Relaxed structures: Ca3GeN

In Ca3GeN, every N atom was replaced by P or As. Each began in the structure of Ca3GeN, and the atoms and the lattice relaxed within its symmetry.

Ca3GeN (Pm-3m), relaxed in PBE (VASP):
{"group": "Pm-3m", "cell": {"a": 4.823}, "sites": [["Ca", "3c", 0, 0.5, 0.5], ["Ge", "1a", 0, 0, 0], ["N", "1b", 0.5, 0.5, 0.5]]}

Ca3GeN (Pm-3m), relaxed in MS2 (VASP):
{"group": "Pm-3m", "cell": {"a": 4.779}, "sites": [["Ca", "3c", 0, 0.5, 0.5], ["Ge", "1a", 0, 0, 0], ["N", "1b", 0.5, 0.5, 0.5]]}

Ca3GeP (Pm-3m), unstable to distortion according to a learned potential, relaxed in PBE (VASP):
{"group": "Pm-3m", "cell": {"a": 5.389}, "sites": [["Ca", "3c", 0, 0.5, 0.5], ["Ge", "1a", 0, 0, 0], ["P", "1b", 0.5, 0.5, 0.5]]}

Ca3GeP (Pm-3m), unstable to distortion according to a learned potential, relaxed in PBEsol (GPAW):
{"group": "Pm-3m", "cell": {"a": 5.332}, "sites": [["Ca", "3c", 0, 0.5, 0.5], ["Ge", "1a", 0, 0, 0], ["P", "1b", 0.5, 0.5, 0.5]]}

Ca3GeAs (Pm-3m), unstable to distortion according to a learned potential, relaxed in PBEsol (GPAW):
{"group": "Pm-3m", "cell": {"a": 5.438}, "sites": [["As", "1b", 0.5, 0.5, 0.5], ["Ca", "3c", 0, 0.5, 0.5], ["Ge", "1a", 0, 0, 0]]}

Ca3GeAs (Pm-3m), unstable to distortion according to a learned potential, relaxed in MS2 (VASP):
{"group": "Pm-3m", "cell": {"a": 5.471}, "sites": [["As", "1b", 0.5, 0.5, 0.5], ["Ca", "3c", 0, 0.5, 0.5], ["Ge", "1a", 0, 0, 0]]}
